Relaxed structures: Hf3ZrO8

In Hf3ZrO8, a fraction x of the Hf atoms was replaced by Sn. Every composition used one cell of 12 atoms with 3 of these sites, and the atoms and the lattice relaxed.

Hf3ZrO8 (I-42m), relaxed in PBE+D3(BJ):
{"group": "I-42m", "cell": {"a": 5.078, "c": 10.43}, "sites": [["Hf", "2b", 0, 0, 0.5], ["Hf", "4d", 0, 0.5, 0.25], ["O", "8i", 0.2487, 0.2487, 0.6515], ["O", "8i", 0.2497, 0.2497, 0.401], ["Zr", "2a", 0, 0, 0]]}

Hf2ZrSnO8 (I-42m), unstable to distortion according to a learned potential, relaxed in PBE+D3(BJ):
{"group": "I-42m", "cell": {"a": 5.089, "c": 10.537}, "sites": [["Hf", "4d", 0, 0.5, 0.25], ["O", "8i", 0.2214, 0.2214, 0.1557], ["O", "8i", 0.2373, 0.2373, 0.4026], ["Sn", "2b", 0, 0, 0.5], ["Zr", "2a", 0, 0, 0]]}

ZrSn3O8 (I-42m), unstable to distortion according to a learned potential, relaxed in PBE+D3(BJ):
{"group": "I-42m", "cell": {"a": 5.075, "c": 10.818}, "sites": [["O", "8i", 0.2238, 0.2238, 0.1596], ["O", "8i", 0.2413, 0.2413, 0.4092], ["Sn", "2b", 0, 0, 0.5], ["Sn", "4d", 0, 0.5, 0.25], ["Zr", "2a", 0, 0, 0]]}
